Relaxed structures: CaB2C2

In CaB2C2, a fraction x of the Ca atoms was replaced by Sr. Every composition used one cell of 10 atoms with 2 of these sites, and the atoms and the lattice relaxed.

CaB2C2 (I4/mcm), relaxed in r2SCAN (VASP):
{"group": "I4/mcm", "cell": {"a": 5.35, "c": 7.414}, "sites": [["B", "8h", 0.1386, 0.3614, 0], ["C", "8h", 0.1596, 0.3404, 0.5], ["Ca", "4a", 0, 0, 0.25]]}

CaB2C2 (I4/mcm), relaxed in PBEsol+D3 (GPAW):
{"group": "I4/mcm", "cell": {"a": 5.334, "c": 7.162}, "sites": [["B", "8h", 0.138, 0.362, 0], ["C", "8h", 0.1599, 0.3401, 0.5], ["Ca", "4a", 0, 0, 0.25]]}

CaB2C2 (I4/mcm), relaxed in SG4 (VASP):
{"group": "I4/mcm", "cell": {"a": 5.339, "c": 7.239}, "sites": [["B", "8h", 0.1382, 0.3618, 0], ["C", "8h", 0.1598, 0.3402, 0.5], ["Ca", "4a", 0, 0, 0.25]]}

SrCaB4C4 (I422), relaxed in r2SCAN (VASP):
{"group": "I422", "cell": {"a": 5.377, "c": 7.819}, "sites": [["B", "8j", 0.1392, 0.3608, 0.75], ["C", "8j", 0.1589, 0.3411, 0.25], ["Ca", "2a", 0, 0, 0], ["Sr", "2b", 0, 0, 0.5]]}

SrCaB4C4 (I422), relaxed in PBEsol+D3 (GPAW):
{"group": "I422", "cell": {"a": 5.36, "c": 7.583}, "sites": [["B", "8j", 0.1387, 0.3613, 0.75], ["C", "8j", 0.1592, 0.3408, 0.25], ["Ca", "2a", 0, 0, 0], ["Sr", "2b", 0, 0, 0.5]]}

SrCaB4C4 (I422), relaxed in SG4 (VASP):
{"group": "I422", "cell": {"a": 5.365, "c": 7.653}, "sites": [["B", "8j", 0.1388, 0.3612, 0.75], ["C", "8j", 0.1591, 0.3409, 0.25], ["Ca", "2a", 0, 0, 0], ["Sr", "2b", 0, 0, 0.5]]}

SrB2C2 (I4/mcm), relaxed in r2SCAN (VASP):
{"group": "I4/mcm", "cell": {"a": 5.399, "c": 8.158}, "sites": [["B", "8h", 0.1396, 0.3604, 0], ["C", "8h", 0.1584, 0.3416, 0.5], ["Sr", "4a", 0, 0, 0.25]]}

SrB2C2 (I4/mcm), relaxed in PBEsol+D3 (GPAW):
{"group": "I4/mcm", "cell": {"a": 5.379, "c": 7.929}, "sites": [["B", "8h", 0.1392, 0.3608, 0], ["C", "8h", 0.1587, 0.3413, 0.5], ["Sr", "4a", 0, 0, 0.25]]}

SrB2C2 (I4/mcm), relaxed in SG4 (VASP):
{"group": "I4/mcm", "cell": {"a": 5.384, "c": 7.996}, "sites": [["B", "8h", 0.1393, 0.3607, 0], ["C", "8h", 0.1586, 0.3414, 0.5], ["Sr", "4a", 0, 0, 0.25]]}
